Crystal record: Sn3Br4I2 (P-3m1)

Sn3Br4I2 was modelled from Ge3Br4I2 (P-3m1) by replacing Ge by Sn.

The geometry is from r2SCAN+rVV10 (our DFT code, 500 eV cutoff) under symmetry constraints. Single-point runs followed with the hybrid HSE06 (VASP) and HLE17 (VASP). Values from rVV10 (our DFT code) follow a separate relaxation.

Computing times, on virtual CPUs of a shared AMD EPYC server
Method | k-points | One run
r2SCAN+rVV10 (our DFT code) | 7×7×1 | 28 s on 1 CPU
r2SCAN+rVV10 (VASP) | 7×7×1 | not given
rVV10 (our DFT code) | 7×7×1 | 22 s on 1 CPU
r2SCAN (GPAW) | 7×7×1 | not given
HLE17 (VASP) | 7×7×1 | not given
HSE06 (VASP) | 4×4×1 | not given
HISS (our DFT code) | 4×4×1 | 56 s on 1 CPU
One run is the wall time to compute the 9-atom cell from scratch, at fixed geometry with those k-points, plus any analysis of its bands, orbitals and charges, which differs between methods.

Spin-orbit coupling is left out of the properties listed below, though the crystal holds I. The formation energy's elemental references include the Br2 molecule and the I2 molecule. HLE17 is the meta-GGA TPSS with its exchange raised by a quarter and its correlation halved, for band gaps.

The crystal is trigonal (P-3m1). Its primitive cell in fractional coordinates:
a, b, c = 4.38, 4.38, 19.538 Å; α, β, γ = 90°, 90°, 120°
Sn 0 0 0
Sn 0.3333 0.6667 0.3146
Sn 0.6667 0.3333 0.6854
Br 0 0 0.2328
Br 0 0 0.7672
Br 0.3333 0.6667 0.0828
Br 0.6667 0.3333 0.9172
I 0.3333 0.6667 0.5868
I 0.6667 0.3333 0.4132

At 0 K, r2SCAN+rVV10 finds no imaginary vibration at the zone centre.

Property | Method and value
Band gap (eV) | r2SCAN+rVV10 gives 2.07, HSE06 gives 2.53, rVV10 gives 1.69, HLE17 gives 2.71
Formation energy (eV/atom) | r2SCAN+rVV10 gives −0.924, rVV10 gives −0.998
Volume per atom (Å³) | r2SCAN+rVV10 gives 36.07, rVV10 gives 36.78
Bulk modulus (GPa) | rVV10 gives 18
Harmonic-mean electron mass (m_e) | r2SCAN+rVV10 gives 0.532, rVV10 gives 0.474, HLE17 gives 0.693
Harmonic-mean hole mass (m_e) | rVV10 gives 0.92

In r2SCAN+rVV10 the gap is direct; the valence edge is mainly I p, Br p and Sn s; the conduction edge is mainly Sn p.